Crystal record: Hf3MoN4 (I4/mmm)

This crystal was derived from Hf3TiN4 (I4/mmm; itself made from HfN by substitution) by replacing Ti by Mo.

The geometry is from r2SCAN (our DFT code, 500 eV cutoff) under symmetry constraints. Values from the hybrid HSE06 (our DFT code), PBEsol (our DFT code) and the machine-learned potential PET-OMAD-S follow a separate relaxation.

Computing times, on virtual CPUs of a shared AMD EPYC server
Method | k-points | One run
r2SCAN (our DFT code) | 11×11×11 | 84 s on 1 CPU
r2SCAN (VASP) | 11×11×11 | not given
PBEsol (our DFT code) | 11×11×11 | 44 s on 1 CPU
OFR2 (VASP) | 11×11×11 | not given
r2SCAN+SOC (our DFT code) | 11×11×11 | 84 s on 2 CPUs
HSE06 (our DFT code) | 9×9×9 | 42 s on 8 CPUs
HSE12s (our DFT code) | 9×9×9 | 52 s on 8 CPUs
PET-OMAD-S | n/a | under 1 s on 1 CPU
PBEsol+DMFT (w2dynamics) | 12×12×12 | not given
One run is the wall time to compute the 8-atom cell from scratch, at fixed geometry with those k-points, plus any analysis of its bands, orbitals and charges, which differs between methods. DMFT's k-points and times are for primitive cells, which can have fewer atoms, and one run covers its bands and all the iterations of its loop.

A machine-learned potential finds that this structure, once disturbed, distorts and gains at least 20 meV per atom. HSE06 tends to make a metal's bands too wide and its moments too large, so a GGA is often nearer to measurement. The density of states is a broadened average over interpolated bands, and can be 20% or more from the value at the Fermi level itself.

data_Hf3MoN4
_symmetry_space_group_name_H-M 'I4/mmm'
_symmetry_Int_Tables_number 139
_cell_length_a 4.498
_cell_length_b 4.498
_cell_length_c 8.913
_cell_angle_alpha 90
_cell_angle_beta 90
_cell_angle_gamma 90
loop_
_atom_site_label
_atom_site_fract_x
_atom_site_fract_y
_atom_site_fract_z
N1 0 0 0.2436
N2 0 0.5 0
Mo1 0 0 0.5
Hf1 0 0 0
Hf2 0 0.5 0.25

Property | r2SCAN | HSE06 | PBEsol | PET-OMAD-S
Formation energy (eV/atom) | −1.486 | −1.369 | −1.485 | −1.536
Volume per atom (Å³) | 11.27 | 11.21 | 11.05 | 11.00
Bulk modulus (GPa) | n/a | n/a | 296 | 249
Density of states at E_F (states/eV per atom) | 0.49 | 0.39 | 0.51 | n/a
Shear modulus (GPa) | n/a | n/a | 136 | 127
Debye temperature from elasticity (K) | n/a | n/a | 485 | 467
Highest phonon at Γ (cm⁻¹) | n/a | n/a | 545 | 586

It has no band gap in r2SCAN, and the states at the Fermi level are mainly Mo d and Hf d. It has none in HSE06 or HSE12s either. Dynamical mean-field theory (PBEsol+DMFT in w2dynamics; U = 3.7 eV and J = 0.53 eV on Mo d; a static U of 6 eV on N p) describes the paramagnet at 600 K. Such results depend on U and J, and some true Mott insulators stay metals. The paramagnet is a Fermi liquid. It has a mass enhancement of 1.2 and no large unscreened d moment.

At 0 K, PBEsol finds it unstable, with imaginary vibration at the zone centre (down to 126i cm⁻¹).